Crystal record: Co2Cu2InGa (P-6m2)

Co2Cu2InGa was modelled from Ni2Cu2InGa (P-6m2; itself made from Ni2In by substitution) by replacing Ni by Co.

The geometry is from PBE (Quantum ESPRESSO, 50 Ry cutoff) under symmetry constraints. Single-point runs followed with LDA (GPAW). Values from the machine-learned potential MACE-MPA-0 follow a separate relaxation.

Computing times, on virtual CPUs of a shared server
Method | k-points | One run
PBE (Quantum ESPRESSO) | 11×11×7 | 3 min on 8 CPUs
LDA (GPAW) | 11×11×7 | not given
MACE-MPA-0 | n/a | under 1 s on 1 CPU
One run is the wall time to compute the 6-atom cell from scratch, at fixed geometry with those k-points, plus any analysis of its bands, orbitals and charges, which differs between methods.

A machine-learned potential finds that this structure, once disturbed, distorts and gains at least 33 meV per atom. The density of states is a broadened average over interpolated bands, and can be 20% or more from the value at the Fermi level itself. The spins were started parallel, and another order may lie lower.

Formation energy (eV/atom): PBE gives 0.120, MACE-MPA-0 gives 0.089
Spin moment per atom (μB): PBE gives 0.37, LDA gives 0.30
Volume per atom (Å³): PBE gives 13.52, MACE-MPA-0 gives 13.53
Bulk modulus (GPa): MACE-MPA-0 gives 133
Density of states at E_F (states/eV per atom): PBE gives 0.63, LDA gives 0.71

It has no band gap in PBE, and the states at the Fermi level are mainly Co d. In VASP, PBE gives a density of states at E_F of 0.56 states/eV per atom.

At 0 K, MACE-MPA-0 finds it unstable, with imaginary vibration at the zone centre (down to 46i cm⁻¹). In PBE it is unstable against its elements.

The crystal is hexagonal, P-6m2 (No. 187), with a = 4.250 Å, c = 5.183 Å. Its sites are Co 2g (0, 0, 0.264); Cu 1f (2/3, 1/3, 1/2), 1c (1/3, 2/3, 0); Ga 1d (1/3, 2/3, 1/2); In 1e (2/3, 1/3, 0).